Relaxed structures: SrBaZr2O6

Shear strain was applied to SrBaZr2O6 between [001] and [100]. The strain is the decrease of the right angle between them, in hundredths of a radian. Only the atoms relaxed in the strained cells.

SrBaZr2O6 (P4/mmm), +2.25% shear strain between [001] and [100], relaxed in PBEsol (VASP):
{"group": "P2/m", "cell": {"a": 4.162, "b": 4.162, "c": 8.323, "beta": 91.29}, "sites": [["Ba", "1c", 0, 0, 0.5], ["O", "1e", 0.5, 0.5, 0], ["O", "1h", 0.5, 0.5, 0.5], ["O", "2m", 0.4942, 0, 0.2432], ["O", "2n", 0.0019, 0.5, 0.7566], ["Sr", "1a", 0, 0, 0], ["Zr", "2n", 0.4982, 0.5, 0.2468]]}

SrBaZr2O6 (P4/mmm), +4.5% shear strain between [001] and [100], relaxed in PBEsol (VASP):
{"group": "P2/m", "cell": {"a": 4.163, "b": 4.162, "c": 8.325, "beta": 92.58}, "sites": [["Ba", "1c", 0, 0, 0.5], ["O", "1e", 0.5, 0.5, 0], ["O", "1h", 0.5, 0.5, 0.5], ["O", "2m", 0.4883, 0, 0.2431], ["O", "2n", 0.0038, 0.5, 0.7563], ["Sr", "1a", 0, 0, 0], ["Zr", "2n", 0.4965, 0.5, 0.2468]]}

SrBaZr2O6 (P4/mmm), +6.75% shear strain between [001] and [100], relaxed in PBEsol (VASP):
{"group": "P2/m", "cell": {"a": 4.164, "b": 4.162, "c": 8.327, "beta": 93.87}, "sites": [["Ba", "1c", 0, 0, 0.5], ["O", "1e", 0.5, 0.5, 0], ["O", "1h", 0.5, 0.5, 0.5], ["O", "2m", 0.4835, 0, 0.2429], ["O", "2n", 0.0053, 0.5, 0.7557], ["Sr", "1a", 0, 0, 0], ["Zr", "2n", 0.4949, 0.5, 0.2468]]}
